Relaxed structures: Sr2ZrTiO6

In Sr2ZrTiO6, every Ti atom was replaced by Nb, Sn, Hf or Pb. Each began in the structure of Sr2ZrTiO6, and the atoms and the lattice relaxed within its symmetry.

Sr2ZrNbO6 (P4/mmm), unstable to distortion according to a learned potential, relaxed in LDA (VASP):
{"group": "P4/mmm", "cell": {"a": 5.721, "c": 4.045}, "sites": [["Nb", "1b", 0, 0, 0.5], ["O", "1a", 0, 0, 0], ["O", "1c", 0.5, 0.5, 0], ["O", "4k", 0.2451, 0.2451, 0.5], ["Sr", "2f", 0, 0.5, 0], ["Zr", "1d", 0.5, 0.5, 0.5]]}

Sr2ZrHfO6 (P4/mmm), unstable to distortion according to a learned potential, relaxed in LDA (VASP):
{"group": "P4/mmm", "cell": {"a": 5.775, "c": 4.083}, "sites": [["Hf", "1b", 0, 0, 0.5], ["O", "1a", 0, 0, 0], ["O", "1c", 0.5, 0.5, 0], ["O", "4k", 0.2487, 0.2487, 0.5], ["Sr", "2f", 0, 0.5, 0], ["Zr", "1d", 0.5, 0.5, 0.5]]}

Sr2ZrPbO6 (P4/mmm), unstable to distortion according to a learned potential, relaxed in LDA (VASP):
{"group": "P4/mmm", "cell": {"a": 5.847, "c": 4.157}, "sites": [["O", "1a", 0, 0, 0], ["O", "1c", 0.5, 0.5, 0], ["O", "4k", 0.2541, 0.2541, 0.5], ["Pb", "1b", 0, 0, 0.5], ["Sr", "2f", 0, 0.5, 0], ["Zr", "1d", 0.5, 0.5, 0.5]]}

Sr2ZrPbO6 (P4/mmm), held on the lattice of Sr2ZrTiO6, relaxed in LDA (VASP):
{"group": "P4/mmm", "cell": {"a": 5.618, "c": 4.008}, "sites": [["O", "1a", 0, 0, 0], ["O", "1c", 0.5, 0.5, 0], ["O", "4k", 0.2534, 0.2534, 0.5], ["Pb", "1b", 0, 0, 0.5], ["Sr", "2f", 0, 0.5, 0], ["Zr", "1d", 0.5, 0.5, 0.5]]}
